SrBe2P2 (I4/mmm)

The starting structure is a calculated one, made by putting other elements into a structure from the Materials Project or the Crystallography Open Database and relaxing it with the learned potential PET-OMat.

Method
VASP relaxed the cell in HSE06, with PBE PAW potentials (Be, P, Sr_sv), a 450 eV cutoff, Gaussian smearing of 0.02 eV, 25% exact exchange screened at 0.2 1/Å, and energies, forces and stresses corrected to twice the k-points along each axis by r2SCAN's change. A copy was also relaxed with r2SCAN (VASP).

Computing times, on virtual CPUs of a shared AMD EPYC server
Method | k-points | One run
HSE06 (VASP) | 4×4×4 | 4.2 min on 1 CPU
r2SCAN (VASP) | 7×7×7 | 2.4 min on 1 CPU
SCAN (VASP) | 7×7×7 | 2.8 min on 1 CPU
HSE03 (VASP) | 4×4×4 | 97 s on 4 CPUs
One run is the wall time to compute the 5-atom cell from scratch, at fixed geometry with those k-points, plus any analysis of its bands, orbitals and charges, which differs between methods. Semilocal runs correct the energies, forces and stresses of HSE06 (VASP) and HSE03 (VASP) for a coarse k-mesh, and a single run's time leaves them out.

The formation energy's elemental references include orthorhombic P. For the thermal conductivity, force constants were fitted to randomly displaced supercells, with k-meshes of their own, for the phonons' Boltzmann equation with three-phonon, four-phonon and isotope scattering. The crystal is perfect, ordered and at its 0 K volume, and conduction and scattering by electrons are left out. With r2SCAN or PBEsol, half of about 90 measured crystals came within a fifth and nine in ten within a factor of 2, not counting the softest and most anharmonic, for which no value is given. Where no program gave Born charges under r2SCAN, PBEsol's were used, which in eleven tests changed a value by up to 4%. A random alloy can conduct several times less than an ordered one, and tens of times less if its masses differ widely. The HSE06 k-mesh is coarse, which can put its gap about 0.05 eV off.

Structure
data_SrBe2P2
_symmetry_space_group_name_H-M 'I4/mmm'
_symmetry_Int_Tables_number 139
_cell_length_a 3.663
_cell_length_b 3.663
_cell_length_c 12.45
_cell_angle_alpha 90
_cell_angle_beta 90
_cell_angle_gamma 90
loop_
_atom_site_label
_atom_site_fract_x
_atom_site_fract_y
_atom_site_fract_z
Be1 0 0.5 0.25
P1 0 0 0.3512
Sr1 0 0 0

Stability
At 0 K, HSE06 finds no imaginary vibration at the zone centre.

Properties
Property | HSE06 | r2SCAN
Band gap (eV) | 1.33 | 1.02
Formation energy (eV/atom) | −0.796 | −0.832
Volume per atom (Å³) | 16.71 | 16.88
Mean lattice thermal conductivity at 300 K (W/(m K)) | n/a | 7.88

In HSE06 the gap is indirect; the valence edge is mainly P p; the conduction edge is mainly Sr d, Be p and P s. PBEsol+SOC in the program GPAW disagrees on the band gap, giving 0.57 eV. PBEsol in the program VASP disagrees on the band gap, giving 0.59 eV.